Relaxed structures: YBiO3

In YBiO3, a fraction x of the Bi atoms was replaced by Sb. Every composition used one cell of 10 atoms with 2 of these sites, and the atoms and the lattice relaxed.

YBiO3 (R3c), relaxed in PBEsol (VASP):
{"group": "R3c", "cell": {"a": 5.969, "c": 14.925}, "sites": [["Bi", "6a", 0, 0, 0.2152], ["O", "18b", 0.0346, 0.2934, 0.1082], ["Y", "6a", 0, 0, 0.4991]]}

Y2BiSbO6 (R3), relaxed in PBEsol (VASP):
{"group": "R3", "cell": {"a": 6.045, "c": 14.899}, "sites": [["Bi", "3a", 0, 0, 0.7097], ["O", "9b", 0.0418, 0.6099, 0.2766], ["O", "9b", 0.0489, 0.2829, 0.1136], ["Sb", "3a", 0, 0, 0.203], ["Y", "3a", 0, 0, 0.4992], ["Y", "3a", 0, 0, 0.9952]]}

YSbO3 (R3m), relaxed in PBEsol (VASP):
{"group": "R3m", "cell": {"a": 6.184, "c": 7.887}, "sites": [["O", "9b", 0.0419, 0.521, 0.4374], ["Sb", "3a", 0, 0, 0.6123], ["Y", "3a", 0, 0, 0.9978]]}

YSbO3 (R3m), relaxed in HSE06 (VASP):
{"group": "R3m", "cell": {"a": 6.199, "c": 8.009}, "sites": [["O", "9b", 0.0421, 0.5211, 0.4361], ["Sb", "3a", 0, 0, 0.6173], ["Y", "3a", 0, 0, 0.9965]]}
